Magnetic moments of BaCo2F8 (I4/mmm)

The starting structure is that of CaCu2F8 (I422), with Cu replaced by Co, and Ca replaced by Ba.

Method
VASP relaxed the atoms and the lattice in PBE+U, with PBE PAW potentials (F, Co, Ba_sv_GW), a 520 eV cutoff, Gaussian smearing of 0.05 eV, U = 3.32 eV on Co d and 3×3×2 k-points along the computed cell's own vectors. r2SCAN was run once at that geometry, with no U, from the same starting spins. The spins are collinear and spin–orbit coupling is left out, so no moment has an orbital part. An atom's moment is the part within a sphere round it, so the atoms' moments needn't add up to the cell's. In a test, such moments on V to Ni lay typically 0.2 to 0.4 μB from measured ordered moments. In a test, a search of spin orders like the one below ended with antiparallel spins for three in four known antiferromagnets, and with parallel ones for seven in eight ferromagnets.

Computing times, on virtual CPUs of a shared Intel Xeon server
Method | k-points | Work | Runs | Total CPU time
PBE+U (VASP) | 3×3×2 | 1 cell of 22 atoms, relaxed | 18 | 8.1 h
r2SCAN (VASP) | 3×3×2 | 1 cell of 22 atoms, fixed geometry | 1 | 6.4 h
A total includes any relaxation, mostly from another method's geometry, and further runs for band edges, spin states, other properties or references, whose cells and meshes can differ.

The atoms moved far, or the cell changed much in shape, as it relaxed. So its bonds may not be those of the starting structure. The PBE+U formation energy is against the pure elements, each relaxed by the same method but with no U on Co. It includes the fitted corrections of Wang et al. (2021) that the Materials Project uses: −0.462 eV for each F and −1.638 eV for each Co. In a test on known compounds, such values lay typically 0.05 eV per atom from measured enthalpies, and over 0.18 in one case of ten. It doesn't show whether the crystal is stable against other compounds.

Structure
The crystal is tetragonal (I4/mmm). Its 22-atom cell in extended XYZ format, in Å:
22
Lattice="-3.5976 3.5976 5.0878 3.5976 -3.5976 5.0878 7.5892 7.5892 0" pbc="T T T"
F -1.403 3.604 3.54
F 0.007 2.195 1.547
F 3.788 1.6 6.635
F 2.195 0.007 1.547
F 1.6 3.788 3.54
F 3.788 1.6 3.54
F 3.604 -1.403 3.54
F 1.6 3.788 6.635
F 5.99 3.801 3.54
F 3.801 5.99 6.635
F 7.582 5.394 1.547
F 5.99 3.801 6.635
F 8.992 3.985 3.54
F 3.985 8.992 3.54
F 3.801 5.99 3.54
F 5.394 7.582 1.547
Co 0.098 3.696 2.544
Co 3.696 0.098 2.544
Co 7.491 3.893 2.544
Co 3.893 7.491 2.544
Ba 0 0 0
Ba 3.795 3.795 5.088

Spin moments in μB, in the same order of atoms:
PBE+U: 0.17 0.17 0.17 0.17 0.17 0.17 0.17 0.17 −0.17 −0.17 −0.17 −0.17 −0.17 −0.17 −0.17 −0.17 3.19 3.19 −3.19 −3.19 0.00 0.00
r2SCAN: 0.18 0.18 0.18 0.18 0.18 0.18 0.18 0.18 −0.18 −0.18 −0.18 −0.18 −0.18 −0.18 −0.18 −0.18 3.15 3.15 −3.15 −3.15 0.00 0.00

Results
Property | Method and value
Net spin moment of the 22-atom cell | PBE+U gives 0.00 μB, r2SCAN gives 0.00 μB
Formation energy | PBE+U gives −2.729 eV/atom
Volume | PBE+U gives 25.26 Å³ per atom

In PBE+U the state given has antiparallel spins that cancel, and a gap at the computed k-points. Its spins started with sizes of 0.6 μB on Co. The cell was doubled to hold this order. The crystal was first relaxed from a start with parallel spins, and two other patterns of signs were then tried at that geometry. The lower lay 2 meV per atom of Co below the first state, so it was relaxed in its turn and is the one given. The first had parallel spins, with a net moment of 16.00 μB for this cell. So small a difference leaves the true order open. The relaxation kept the symmetry of the atoms and their starting spins. Any distortions of under 0.02 Å were then averaged out. The crystal started in the space group I422 and ended in I4/mmm. That change may belong to this one state at 0 K, and need not be seen in a sample.